Relaxed structures: Nb2MnSi6

Films of Nb2MnSi6 with (001) faces were cut to different thicknesses. Each has the bulk's composition, and bare surfaces. Indices refer to the conventional cell of the ordered crystal (C222). On the hexagonal axes of the simpler crystal in which Mn and Nb aren't told apart, (001) is of the type {0001}. The in-plane lattice was held at the bulk's, and all atoms relaxed.

The (001) surface of Nb2MnSi6 (C222), 6.5 Å film, spin-polarized, relaxed in PBE (VASP):
9
Lattice="4.7146 0 0 -2.2718 4.0323 0 0 0 17.3132" pbc="T T F"
Nb 1.221 2.016 6.527
Si 3.552 0.749 6.551
Si -1.11 3.284 6.551
Si 1.143 0.644 8.657
Mn -1.136 2.016 8.657
Si 1.3 3.388 8.657
Nb 2.357 0 10.786
Si -0.038 1.382 10.762
Si 2.481 2.65 10.762

The (001) surface of Nb2MnSi6 (C222), 13.1 Å film, spin-polarized, relaxed in PBE (VASP):
18
Lattice="4.7146 0 0 -2.2718 4.0323 0 0 0 23.844" pbc="T T F"
Nb 1.221 2.016 6.528
Si 3.554 0.753 6.557
Si -1.111 3.28 6.557
Si 1.141 0.654 8.649
Si 1.302 3.378 8.649
Mn -1.136 2.016 8.724
Nb 2.357 0 10.82
Si 0.003 1.31 10.787
Si 2.44 2.722 10.787
Nb 1.221 2.016 13.024
Si 3.592 0.676 13.057
Si -1.15 3.356 13.057
Mn -1.136 2.016 15.12
Si 1.151 0.637 15.195
Si 1.292 3.396 15.195
Nb 2.357 0 17.316
Si -0.042 1.383 17.287
Si 2.485 2.65 17.287

The (001) surface of Nb2MnSi6 (C222), 19.6 Å film, spin-polarized, relaxed in PBE (VASP):
27
Lattice="4.7146 0 0 -2.2718 4.0323 0 0 0 30.3747" pbc="T T F"
Nb 1.221 2.016 6.528
Si 3.553 0.752 6.553
Si -1.111 3.28 6.553
Si 1.14 0.652 8.646
Si 1.302 3.38 8.646
Mn -1.136 2.016 8.722
Nb 2.357 0 10.816
Si 0.006 1.311 10.786
Si 2.436 2.722 10.786
Nb 1.221 2.016 13.028
Si 3.59 0.683 13.057
Si -1.147 3.35 13.057
Si 1.144 0.645 15.187
Mn -1.136 2.016 15.187
Si 1.298 3.388 15.187
Nb 2.357 0 17.346
Si -0.001 1.316 17.317
Si 2.444 2.717 17.317
Si 3.59 0.674 19.589
Nb 1.221 2.016 19.559
Si -1.148 3.359 19.589
Si 1.149 0.637 21.728
Mn -1.136 2.016 21.653
Si 1.294 3.395 21.728
Nb 2.357 0 23.846
Si -0.042 1.383 23.822
Si 2.484 2.65 23.822
